Relaxed structures: LaNdBiO2

In LaNdBiO2, every Nd atom was replaced by Y, Sm or Gd. Each began in the structure of LaNdBiO2, and the atoms and the lattice relaxed within its symmetry.

LaNdBiO2 (P4/mmm), spin-polarized, relaxed in PBEsol (VASP):
{"group": "P4/mmm", "cell": {"a": 3.977, "c": 13.937}, "sites": [["Bi", "1a", 0, 0, 0], ["Bi", "1d", 0.5, 0.5, 0.5], ["La", "2h", 0.5, 0.5, 0.1685], ["Nd", "2g", 0, 0, 0.3395], ["O", "4i", 0, 0.5, 0.2559]]}

LaYBiO2 (P4/mmm), relaxed in r2SCAN (VASP):
{"group": "P4/mmm", "cell": {"a": 3.965, "c": 13.904}, "sites": [["Bi", "1a", 0, 0, 0], ["Bi", "1d", 0.5, 0.5, 0.5], ["La", "2h", 0.5, 0.5, 0.169], ["O", "4i", 0, 0.5, 0.2598], ["Y", "2g", 0, 0, 0.3361]]}
